Crystal record: La4AgAlSn2 (C2/m)

La4AgAlSn2 was modelled from Na4AgAlSn2 (C2/m; itself made from Na2HgPb by substitution) by replacing Na by La.

Method
Structure relaxed by PBEsol in the program VASP. Relaxed separately: the machine-learned potential PET-OMAD-S.

Computing times, on virtual CPUs of a shared server
Method | k-points | One run
PBEsol (VASP) | 6×6×7 | 5.7 min on 4 CPUs
PET-OMAD-S | n/a | under 1 s on 1 CPU
One run is the wall time to compute the 8-atom cell from scratch, at fixed geometry with those k-points, plus any analysis of its bands, orbitals and charges, which differs between methods.

The density of states is a broadened average over interpolated bands, and can be 20% or more from the value at the Fermi level itself.

Structure
The crystal is monoclinic (C2/m). Its primitive cell in extended XYZ format, in Å:
8
Lattice="-0.0577 4.7395 -3.9594 -0.0577 -4.7395 -3.9594 -5.7535 0 0.1346" pbc="T T T"
La -1.557 -1.736 -5.261
La -4.312 -1.736 -2.523
La -4.312 1.736 -2.523
La -1.557 1.736 -5.261
Al -2.877 0 0.067
Ag 0 0 0
Sn -1.42 0 -2.45
Sn -4.449 0 -5.335

Stability
At 0 K, PET-OMAD-S finds no imaginary vibration in a supercell of 64 atoms.

Properties
Property | Method and value
Formation energy (eV/atom) | PBEsol gives −0.552, PET-OMAD-S gives −0.624
Volume per atom (Å³) | PBEsol gives 27.00, PET-OMAD-S gives 27.11
Bulk modulus (GPa) | PET-OMAD-S gives 61
Density of states at E_F (states/eV per atom) | PBEsol gives 0.70

It has no band gap in PBEsol, and the states at the Fermi level are mainly La d. Local-orbital revPBE in the program SIESTA disagrees on the volume per atom, giving 29.45 Å³. PBEsol in the program GPAW has no result, as it didn't converge within the allowed steps. PBE in the program GPAW has no result, as it didn't converge within the allowed steps.